Relaxed structures: Sc3InAl4N8

In Sc3InAl4N8, one Al atom in 8 (site 4 of 4) was replaced by Ge or Sn. All runs used one cell of 32 atoms, in which the atoms and the lattice relaxed.

Sc3InAl4N8 (Cm), relaxed in r2SCAN:
{"group": "Cm", "cell": {"a": 19.925, "b": 3.043, "c": 5.329, "beta": 95.4}, "sites": [["Al", "2a", 0.0022, 0, 0.9874], ["Al", "2a", 0.1228, 0.5, 0.8718], ["Al", "2a", 0.3769, 0.5, 0.6288], ["Al", "2a", 0.4964, 0, 0.512], ["In", "2a", 0.1202, 0, 0.3708], ["N", "2a", 0.0548, 0.5, 0.1532], ["N", "2a", 0.0585, 0, 0.6979], ["N", "2a", 0.183, 0, 0.0471], ["N", "2a", 0.1855, 0.5, 0.5783], ["N", "2a", 0.3169, 0.5, 0.9374], ["N", "2a", 0.3172, 0, 0.4481], ["N", "2a", 0.4392, 0, 0.7988], ["N", "2a", 0.4435, 0.5, 0.3351], ["Sc", "2a", 0.2506, 0, 0.7525], ["Sc", "2a", 0.2507, 0.5, 0.2512], ["Sc", "2a", 0.3816, 0, 0.1297]]}

Sc3InAl4N8 (Cm), relaxed in PBEsol:
{"group": "Cm", "cell": {"a": 19.869, "b": 3.041, "c": 5.306, "beta": 95.27}, "sites": [["Al", "2a", 0.0012, 0, 0.9893], ["Al", "2a", 0.1229, 0.5, 0.8724], ["Al", "2a", 0.3768, 0.5, 0.6275], ["Al", "2a", 0.4971, 0, 0.5082], ["In", "2a", 0.1209, 0, 0.3718], ["N", "2a", 0.0543, 0.5, 0.1579], ["N", "2a", 0.0587, 0, 0.6998], ["N", "2a", 0.1834, 0, 0.0474], ["N", "2a", 0.1862, 0.5, 0.5793], ["N", "2a", 0.3167, 0.5, 0.9379], ["N", "2a", 0.3168, 0, 0.4465], ["N", "2a", 0.439, 0, 0.7977], ["N", "2a", 0.4432, 0.5, 0.3317], ["Sc", "2a", 0.2507, 0.5, 0.2513], ["Sc", "2a", 0.2508, 0, 0.7526], ["Sc", "2a", 0.3812, 0, 0.1287]]}

Sc3InAl4N8 (Cm), relaxed in r2SCAN+D3(BJ):
{"group": "Cm", "cell": {"a": 19.85, "b": 3.032, "c": 5.304, "beta": 95.34}, "sites": [["Al", "2a", 0.0033, 0.5, 0.4895], ["Al", "2a", 0.1229, 0, 0.3717], ["Al", "2a", 0.3773, 0, 0.1282], ["Al", "2a", 0.4982, 0.5, 0.0119], ["In", "2a", 0.3797, 0.5, 0.629], ["N", "2a", 0.0565, 0, 0.6657], ["N", "2a", 0.0607, 0.5, 0.2016], ["N", "2a", 0.1827, 0.5, 0.5523], ["N", "2a", 0.183, 0, 0.063], ["N", "2a", 0.3145, 0, 0.4217], ["N", "2a", 0.3171, 0.5, 0.953], ["N", "2a", 0.4414, 0.5, 0.301], ["N", "2a", 0.4455, 0, 0.8445], ["Sc", "2a", 0.1184, 0.5, 0.8706], ["Sc", "2a", 0.2493, 0, 0.7489], ["Sc", "2a", 0.2494, 0.5, 0.2476]]}

Ge substituting for Al (site 4 of 4) in Sc3InAl4N8 (Cm), 1 in 8, relaxed in r2SCAN:
32
Lattice="0.0011 6.0841 0.0005 0.4702 -3.0424 -5.3129 -9.9955 -1.5228 0.0113" pbc="T T T"
N -5.909 -1.522 -5.063
N -5.912 1.515 -5.066
Sc -1.976 -1.524 -4.629
Sc -1.977 1.521 -4.628
N -8.529 -3.049 -4.46
N -8.53 0.001 -4.455
Sc -4.646 -3.042 -3.99
Sc -4.652 0 -3.977
N -0.815 0 -3.527
N -0.822 3.042 -3.498
In -7.289 -1.524 -3.331
In -7.288 1.52 -3.327
N -3.363 -1.52 -2.917
N -3.361 1.523 -2.917
Al 0.173 1.51 -2.614
Al 0.172 4.573 -2.612
N -6.095 -0.003 -2.241
N -6.1 3.041 -2.235
Al -2.277 0 -1.975
Ge -2.302 3.041 -1.987
N -8.695 -1.523 -1.589
N -8.675 1.517 -1.575
Sc -4.872 1.516 -1.306
Sc -4.873 4.569 -1.305
N -1.112 1.532 -1.075
N -1.111 4.551 -1.074
Al -7.472 0.006 -0.679
Al -7.464 3.033 -0.681
N -3.619 0.001 -0.342
N -3.613 3.043 -0.342
Al -9.91 -1.524 -0.045
Al -9.945 1.519 -0.041

Ge substituting for Al (site 4 of 4) in Sc3InAl4N8 (Cm), 1 in 8, relaxed in PBEsol:
32
Lattice="0.001 6.0788 0.0006 0.4646 -3.0398 -5.2936 -9.9662 -1.5213 0.0033" pbc="T T T"
N -5.884 -1.52 -5.046
N -5.888 1.514 -5.05
Sc -1.981 -1.523 -4.617
Sc -1.982 1.519 -4.616
N -8.512 -3.045 -4.437
N -8.511 0.001 -4.434
Sc -4.635 -3.039 -3.979
Sc -4.639 0 -3.966
N -0.817 0 -3.533
N -0.818 3.04 -3.512
In -7.259 -1.523 -3.32
In -7.258 1.519 -3.316
N -3.364 -1.517 -2.919
N -3.362 1.52 -2.919
Al 0.183 1.51 -2.616
Al 0.183 4.568 -2.615
N -6.067 -0.003 -2.233
N -6.07 3.039 -2.228
Al -2.276 0 -1.975
Ge -2.299 3.039 -1.984
N -8.669 -1.521 -1.583
N -8.65 1.516 -1.571
Sc -4.856 1.515 -1.304
Sc -4.857 4.565 -1.303
N -1.114 1.531 -1.078
N -1.114 4.545 -1.078
Al -7.451 0.005 -0.678
Al -7.444 3.032 -0.679
N -3.614 0.001 -0.341
N -3.61 3.041 -0.337
Al -9.904 -1.522 -0.038
Al -9.934 1.518 -0.039

Ge substituting for Al (site 4 of 4) in Sc3InAl4N8 (Cm), 1 in 8, relaxed in r2SCAN+D3(BJ):
32
Lattice="0.0009 6.0613 0.0002 0.4672 -3.0308 -5.2881 -9.9591 -1.5168 0.0087" pbc="T T T"
N -5.891 -1.516 -5.041
N -5.894 1.509 -5.044
Sc -1.971 -1.518 -4.608
Sc -1.972 1.515 -4.608
N -8.503 -3.037 -4.435
N -8.503 0.002 -4.432
Sc -4.631 -3.031 -3.972
Sc -4.635 0.001 -3.96
N -0.81 0 -3.516
N -0.816 3.031 -3.488
In -7.263 -1.519 -3.316
In -7.262 1.515 -3.312
N -3.349 -1.514 -2.904
N -3.348 1.518 -2.905
Al 0.178 1.506 -2.606
Al 0.178 4.556 -2.605
N -6.075 -0.003 -2.231
N -6.078 3.03 -2.227
Al -2.268 0 -1.967
Ge -2.292 3.03 -1.979
N -8.664 -1.516 -1.581
N -8.645 1.513 -1.568
Sc -4.854 1.51 -1.302
Sc -4.855 4.552 -1.301
N -1.108 1.529 -1.073
N -1.107 4.534 -1.073
Al -7.447 0.005 -0.678
Al -7.44 3.022 -0.678
N -3.604 0.001 -0.344
N -3.599 3.032 -0.343
Al -9.882 -1.519 -0.043
Al -9.915 1.514 -0.04

Sn substituting for Al (site 4 of 4) in Sc3InAl4N8 (Cm), 1 in 8, relaxed in r2SCAN:
32
Lattice="0.0017 6.1325 0.0004 0.4682 -3.0665 -5.3214 -10.0696 -1.5359 0.0017" pbc="T T T"
N -5.966 -1.54 -5.072
N -5.973 1.532 -5.072
Sc -2.013 -1.533 -4.642
Sc -2.012 1.529 -4.641
N -8.57 -3.07 -4.471
N -8.569 -0.002 -4.469
Sc -4.708 -3.068 -4.009
Sc -4.708 0.001 -3.99
N -0.797 0 -3.58
N -0.758 3.066 -3.587
In -7.325 -1.537 -3.329
In -7.348 1.532 -3.329
N -3.43 -1.479 -2.955
N -3.429 1.48 -2.955
Al 0.207 -1.5 -2.629
Al 0.209 1.499 -2.632
N -6.168 0 -2.231
N -6.153 3.061 -2.234
Al -2.317 -0.001 -1.977
Sn -2.293 3.066 -1.986
N -8.753 -1.538 -1.604
N -8.756 1.532 -1.582
Sc -4.937 -1.521 -1.308
Sc -4.935 1.52 -1.309
N -1.089 1.474 -1.074
N -1.088 4.657 -1.073
Al -7.534 0.001 -0.676
Al -7.526 3.061 -0.676
N -3.65 -0.001 -0.348
N -3.693 3.066 -0.299
Al -10.006 -1.536 -0.045
Al -9.975 1.532 -0.003

Sn substituting for Al (site 4 of 4) in Sc3InAl4N8 (Cm), 1 in 8, relaxed in PBEsol:
32
Lattice="0.0019 6.1233 0.0003 0.4647 -3.0618 -5.3039 -10.0406 -1.5339 -0.0022" pbc="T T T"
N -5.941 -1.538 -5.058
N -5.948 1.53 -5.058
Sc -2.017 -1.531 -4.63
Sc -2.016 1.527 -4.629
N -8.556 -3.065 -4.444
N -8.553 -0.003 -4.443
Sc -4.694 -3.063 -3.997
Sc -4.699 0.001 -3.979
N -0.809 0 -3.571
N -0.76 3.062 -3.59
In -7.296 -1.536 -3.32
In -7.316 1.53 -3.318
N -3.432 -1.475 -2.956
N -3.431 1.476 -2.956
Al 0.217 -1.501 -2.633
Al 0.218 1.5 -2.634
N -6.137 -0.001 -2.223
N -6.121 3.057 -2.227
Al -2.309 -0.001 -1.982
Sn -2.293 3.061 -1.986
N -8.722 -1.535 -1.593
N -8.728 1.528 -1.577
Sc -4.918 -1.519 -1.306
Sc -4.916 1.518 -1.307
N -1.084 1.475 -1.069
N -1.084 4.647 -1.068
Al -7.511 0 -0.675
Al -7.503 3.057 -0.675
N -3.644 -0.001 -0.345
N -3.69 3.062 -0.293
Al -9.991 -1.535 -0.04
Al -9.968 1.529 -0.007

Sn substituting for Al (site 4 of 4) in Sc3InAl4N8 (Cm), 1 in 8, relaxed in r2SCAN+D3(BJ):
32
Lattice="0.0017 6.1097 0.0004 0.4656 -3.055 -5.2993 -10.0326 -1.5302 0" pbc="T T T"
N -5.947 -1.534 -5.054
N -5.953 1.527 -5.054
Sc -2.006 -1.527 -4.623
Sc -2.006 1.524 -4.623
N -8.545 -3.058 -4.447
N -8.543 -0.003 -4.444
Sc -4.691 -3.056 -3.994
Sc -4.694 0.001 -3.975
N -0.798 0 -3.561
N -0.754 3.055 -3.576
In -7.299 -1.532 -3.318
In -7.321 1.527 -3.316
N -3.418 -1.473 -2.945
N -3.417 1.474 -2.945
Al 0.212 -1.496 -2.622
Al 0.213 1.495 -2.624
N -6.145 0 -2.223
N -6.129 3.05 -2.226
Al -2.305 -0.001 -1.974
Sn -2.283 3.054 -1.98
N -8.719 -1.533 -1.594
N -8.724 1.525 -1.576
Sc -4.918 -1.515 -1.304
Sc -4.916 1.514 -1.305
N -1.081 1.471 -1.068
N -1.081 4.637 -1.066
Al -7.509 0 -0.675
Al -7.501 3.05 -0.675
N -3.635 -0.001 -0.349
N -3.68 3.055 -0.299
Al -9.975 -1.531 -0.044
Al -9.946 1.526 -0.006
